Mg6Pd5Sn (Immm)

The starting structure is a calculated one from the Alexandria database (agm006132852).

How was it computed?
The geometry is from r2SCAN (our DFT code, 500 eV cutoff) under symmetry constraints. Single-point runs followed with the hybrid HSE06 (our DFT code). Values from PBEsol (our DFT code) and the machine-learned potential PET-OMAD-S follow a separate relaxation.

Computing times, on virtual CPUs of a shared AMD EPYC server
Method | k-points | One run
r2SCAN (our DFT code) | 7×7×7 | 93 s on 1 CPU
r2SCAN (VASP) | 7×7×7 | not given
PBEsol (our DFT code) | 7×7×7 | 88 s on 1 CPU
r2SCAN+D3(BJ)-ATM (our DFT code) | 7×7×7 | 75 s on 1 CPU
HSE06 (our DFT code) | 7×7×7 | 69 s on 16 CPUs
HISS (our DFT code) | 7×7×7 | 64 s on 16 CPUs
PET-OMAD-S | n/a | under 1 s on 1 CPU
One run is the wall time to compute the 12-atom cell from scratch, at fixed geometry with those k-points, plus any analysis of its bands, orbitals and charges, which differs between methods.

HSE06 tends to make a metal's bands too wide and its moments too large, so a GGA is often nearer to measurement. The density of states is a broadened average over interpolated bands, and can be 20% or more from the value at the Fermi level itself.

What does the calculation predict?
Property | r2SCAN | HSE06 | PBEsol | PET-OMAD-S
Formation energy (eV/atom) | −0.613 | n/a | −0.603 | −0.603
Volume per atom (Å³) | 16.71 | n/a | 16.52 | 16.52
Bulk modulus (GPa) | n/a | n/a | 93 | 89
Density of states within 0.4 eV of E_F (states/eV per atom) | 0.32 | 0.27 | 0.34 | n/a
Shear modulus (GPa) | n/a | n/a | 34 | 28
Debye temperature from elasticity (K) | n/a | n/a | 298 | 270
Highest phonon at Γ (cm⁻¹) | n/a | n/a | 303 | 301

It has no band gap in r2SCAN. It has none in HSE06 or HISS either.

What is known of its stability?
At 0 K, PBEsol finds no imaginary vibration at the zone centre.

Where are the atoms?
The crystal is orthorhombic (Immm). Its primitive cell in POSCAR format:
Mg6Pd5Sn
1.0
-4.4649 0 0
0 6.7008 0
2.2325 -3.3504 -6.7039
Mg Pd Sn
6 5 1
Direct
0 0.2223 0
0 0.7777 0
0.6744 0.9393 0.3487
0.3256 0.0607 0.6513
0.6744 0.4095 0.3487
0.3256 0.5905 0.6513
0.5 0 0
0.8306 0.8306 0.6612
0.1694 0.1694 0.3388
0.1578 0.6578 0.3156
0.8422 0.3422 0.6844
0.5 0.5 0